Relaxed structures: PbI2

In PbI2, every I atom was replaced by Cl or Br. Each began in the structure of PbI2, and the atoms and the lattice relaxed within its symmetry.

PbCl2 (P-3m1), unstable to distortion according to a learned potential, relaxed in rev-vdW-DF2 (VASP) (doubtful):
{"group": "P-3m1", "cell": {"a": 4.342, "c": 5.652}, "sites": [["Cl", "2d", "1/3", "2/3", 0.2654], ["Pb", "1a", 0, 0, 0]]}
